Ga2Al4P2SbAs3 (P1)

Ga2Al4P2SbAs3 was modelled from GaAl2PAs2 (Cm; itself made from AlAs by substitution) by replacing 25% of the As by Sb in an ordered pattern.

How was it computed?
r2SCAN: meta-GGA DFT (our DFT code), gave the structure
HSE06: hybrid DFT (VASP), at the r2SCAN geometry
PBEsol: plane-wave DFT (our DFT code), relaxed for itself

Computing times, on virtual CPUs of a shared Intel Xeon (Granite Rapids) server
Method | k-points | One run
r2SCAN (our DFT code) | 4×4×4 | 2.5 min on 2 CPUs
r2SCAN (VASP) | 4×4×4 | not given
PBEsol (our DFT code) | 4×4×4 | 2.3 min on 1 CPU
HSE06 (VASP) | 2×3×2 | not given
One run is the wall time to compute the 12-atom cell from scratch, at fixed geometry with those k-points, plus any analysis of its bands, orbitals and charges, which differs between methods.

The formation energy's elemental references include orthorhombic P.

Where are the atoms?
The crystal is triclinic (P1). Its primitive cell in extended XYZ format, in Å:
12
Lattice="-2.4204 4.0206 5.1369 -2.4208 -4.0212 5.1373 6.6654 2.0107 0.004" pbc="T T T"
Al -1.651 2.016 8.498
Al 0.633 2.006 3.37
Al 1.074 4.028 6.742
Al 1.169 -0.005 6.861
P 1.195 0.004 2.143
P -1.18 -0.003 7.3
Ga -2.419 3.937 5.242
Ga -2.413 0.079 5.25
Sb -1.807 -2.013 3.843
As -1.806 2.009 3.86
As 1.79 2.006 5.553
As 1.82 -2.005 5.568

What does the calculation predict?
Method | Band gap (eV) | Formation energy (eV/atom) | Volume per atom (Å³) | Harmonic-mean hole mass (m_e)
r2SCAN | 1.52 | −0.533 | 22.95 | 0.25
HSE06 | 1.86 | n/a | n/a | n/a
PBEsol | 1.10 | −0.374 | 22.84 | 0.22

In r2SCAN the gap is indirect; the valence edge is mainly As p and Sb p.

What is known of its stability?
At 0 K, the machine-learned potential MACE-MPA-0+D3(BJ) finds no imaginary vibration at the zone centre. Its r2SCAN energy of mixing from GaAl2PAs2 and GaAl2PSb2 in the Cm structure is +9 meV/atom.